Cubic NbMo3 from first principles

NbMo3 was built from NbRu3 (Pm-3m) by replacing Ru by Mo.

How was it computed?
Structure relaxed by PBE in the program VASP. Relaxed separately: the machine-learned potential MACE-MPA-0 and PBEsol (Quantum ESPRESSO).

Computing times, on virtual CPUs of a shared server
Method | k-points | One run
PBE (VASP) | 10×10×10 | not given
PBEsol (Quantum ESPRESSO) | 10×10×10 | 81 s on 2 CPUs
TPSS (VASP) | 10×10×10 | not given
MACE-MPA-0 | n/a | under 1 s on 1 CPU
One run is the wall time to compute the 4-atom cell from scratch, at fixed geometry with those k-points, plus any analysis of its bands, orbitals and charges, which differs between methods.

A machine-learned potential finds that this structure, once disturbed, distorts and gains at least 470 meV per atom. The density of states is a broadened average over interpolated bands, and can be 20% or more from the value at the Fermi level itself. The Fermi velocity is from interpolated bands, which at times puts it 10 to 20% too low.

Where are the atoms?
The crystal is cubic, Pm-3m (No. 221), with a = 4.054 Å. Its sites are Nb 1a (0, 0, 0); Mo 3c (0, 1/2, 1/2).

What does the calculation predict?
Property | PBE | MACE-MPA-0 | PBEsol
Formation energy (eV/atom) | 0.423 | 0.397 | 0.440
Volume per atom (Å³) | 16.65 | 17.15 | 16.15
Density of states at E_F (states/eV per atom) | 1.59 | n/a | 1.53
Highest phonon at Γ (cm⁻¹) | 241 | 219 | 250
Mean Fermi velocity (10⁵ m/s) | 3.6 | n/a | 3.8

It has no band gap in PBE, and the states at the Fermi level are mainly Mo d.

What is known of its stability?
At 0 K, PBE finds it unstable against strain, though PBE in the program Quantum ESPRESSO finds no imaginary vibration at the zone centre. In PBE it is unstable against its elements.